Computed properties of Sr2GaSbO6 (P4/mcc)

This crystal was built from Sr2GaSbO6 (I4/m) by rearranging the Ga and Sb atoms into a pattern of space group P4/mcc.

PBEsol: plane-wave DFT (VASP), gave the structure
HSE06@PBE: hybrid DFT (GPAW), at the PBEsol geometry
MACE-MPA-0: machine-learned potential, relaxed for itself

Computing times, on virtual CPUs of a shared server
Method | k-points | One run
PBEsol (VASP) | 4×4×3 | not given
mBJ (VASP) | 4×4×3 | not given
HSE06@PBE (GPAW) | 2×2×2 | 5.4 min on 4 CPUs
MACE-MPA-0 | n/a | under 1 s on 1 CPU
One run is the wall time to compute the 20-atom cell from scratch, at fixed geometry with those k-points, plus any analysis of its bands, orbitals and charges, which differs between methods.

The crystal is tetragonal (P4/mcc). Its primitive cell in POSCAR format:
Sr2GaSbO6
1.0
-5.5496 0 0
0 -5.5496 0
0 0 8.0042
O Ga Sb Sr
12 2 2 4
Direct
0.7885 0.7028 0.5
0.2948 0.2092 0
0.7028 0.2092 0.5
0.2092 0.7028 0
0.7885 0.2948 0
0.2948 0.7885 0.5
0.7028 0.7885 0
0.2092 0.2948 0.5
0.9988 0.9988 0.75
0.4988 0.4988 0.25
0.9988 0.9988 0.25
0.4988 0.4988 0.75
0.9988 0.9988 0
0.9988 0.9988 0.5
0.4988 0.4988 0.5
0.4988 0.4988 0
0.9988 0.4988 0.25
0.4988 0.9988 0.75
0.4988 0.9988 0.25
0.9988 0.4988 0.75

Property | PBEsol | HSE06@PBE | MACE-MPA-0
Band gap (eV) | 1.20 | 2.76 | n/a
Formation energy (eV/atom) | −2.319 | n/a | −2.348
Volume per atom (Å³) | 12.33 | n/a | 12.76
Harmonic-mean electron mass (m_e) | 0.297 | n/a | n/a

In PBEsol the gap is direct in this ordered cell; the valence edge is mainly O p; the conduction edge is mainly Sb s, O p and Ga s.

A sample of this composition has been made, with a cell that fits I4/m (Jin et al., 2022).

At 0 K, MACE-MPA-0 finds it unstable, with imaginary vibration at the zone centre (down to 67i cm⁻¹). In PBEsol another ordering, of space group I4/m, lies 31 meV/atom lower.